Relaxed structures: Sn2Ge3Si3

One point defect at a time was put into Sn2Ge3Si3: Si vacancy (site 1 of 3); Si vacancy (site 3 of 3). The perfect cell has 32 atoms. Its lattice was held, and the atoms relaxed.

Sn2Ge3Si3 (P1), relaxed in PBE:
32
Lattice="-6.8705 -6.2371 -0.0213 -5.6432 2.079 -7.117 8.0978 -2.079 -7.0743" pbc="T T T"
Ge 0.709 -2.079 -13.289
Si 1.097 0.001 -11.952
Sn -3.224 -6.238 -11.425
Sn -3.224 -2.08 -11.425
Si -2.494 -4.158 -10.081
Si 4.376 -2.079 -10.06
Si -2.494 0 -10.081
Ge -0.068 -4.158 -9.758
Ge -0.068 0 -9.758
Ge 0.654 -6.236 -8.468
Ge -6.216 -4.157 -8.49
Ge 0.654 -2.078 -8.468
Si -3.796 -4.159 -8.147
Si 3.075 -2.08 -8.125
Si -3.796 -0.001 -8.147
Sn -3.117 -6.237 -6.78
Sn -9.988 -4.158 -6.801
Sn 3.753 -4.158 -6.759
Sn -3.117 -2.079 -6.78
Ge -0.518 -6.238 -6.193
Ge -7.389 -4.159 -6.215
Ge -0.518 -2.079 -6.193
Si -0.13 -4.157 -4.857
Si -7.001 -2.078 -4.878
Si -0.13 0.001 -4.857
Sn -4.452 -6.238 -4.33
Sn -4.452 -2.08 -4.33
Si -3.721 -4.158 -2.985
Ge -1.296 -4.158 -2.662
Ge -1.296 0 -2.662
Ge -0.573 -2.078 -1.373
Si -5.023 -4.159 -1.051

A neutral Si vacancy (site 1 of 3) in Sn2Ge3Si3 (P1), 32-atom cell, relaxed in PBE:
31
Lattice="-6.8705 -6.2371 -0.0213 -5.6432 2.079 -7.117 8.0978 -2.079 -7.0743" pbc="T T T"
Ge 0.752 -2.111 -13.323
Si 1.081 -0.011 -11.97
Sn -3.214 -6.239 -11.505
Sn -3.19 -2.093 -11.51
Si -2.51 -4.157 -10.06
Si -2.472 0.003 -10.066
Si 4.357 -2.09 -10.025
Ge -0.082 -4.164 -9.771
Ge -0.036 0.018 -9.739
Ge 0.653 -6.243 -8.506
Ge -6.229 -4.079 -8.522
Ge 0.647 -2.081 -8.458
Si -3.801 -4.133 -8.098
Si -3.791 -0.053 -8.118
Si 3.076 -2.042 -8.046
Sn -9.982 -4.057 -6.968
Sn 3.788 -4.311 -6.941
Sn -3.147 -6.17 -6.609
Sn -3.138 -2.101 -6.593
Ge -0.485 -6.218 -6.187
Ge -7.388 -4.145 -6.236
Ge -0.473 -2.071 -6.156
Si -6.972 -2.098 -4.864
Si -0.119 -4.154 -4.835
Si -0.105 0.04 -4.831
Sn -4.431 -5.94 -3.962
Sn -4.451 -2.346 -3.997
Ge -1.536 -4.164 -2.768
Ge -1.314 -0.014 -2.656
Si -4.972 -4.183 -1.643
Ge -0.577 -2.151 -1.433

A neutral Si vacancy (site 3 of 3) in Sn2Ge3Si3 (P1), 32-atom cell, relaxed in PBE:
31
Lattice="-6.8705 -6.2371 -0.0213 -5.6432 2.079 -7.117 8.0978 -2.079 -7.0743" pbc="T T T"
Ge 0.607 -2.099 -13.224
Si 1.1 -0.03 -11.958
Sn -3.221 -6.248 -11.391
Si -2.635 -3.988 -10.214
Si -2.654 -0.164 -10.213
Si 4.453 -2.102 -10.024
Ge -0.135 -4.095 -9.788
Ge -0.163 -0.029 -9.818
Ge 0.681 -6.242 -8.521
Ge 0.689 -2.024 -8.486
Ge -6.216 -4.2 -8.438
Si -3.762 -4.174 -8.167
Si 3.126 -2.055 -8.098
Si -3.76 -0.035 -8.138
Sn -9.992 -4.143 -6.812
Sn -2.919 -6.197 -6.744
Sn -2.959 -2.122 -6.749
Sn 3.57 -4.15 -6.588
Ge -7.399 -4.139 -6.186
Ge -0.265 -6.202 -6.133
Ge -0.29 -2.118 -6.137
Si -6.985 -2.073 -4.855
Si -0.071 0.02 -4.885
Sn 1.342 -4.158 -4.533
Sn -4.388 -6.215 -4.321
Sn -4.402 -2.093 -4.336
Si -3.533 -4.142 -2.978
Ge -1.217 -0.037 -2.675
Ge -1.074 -4.172 -2.623
Ge -0.561 -2.099 -1.281
Si -4.977 -4.113 -1.092
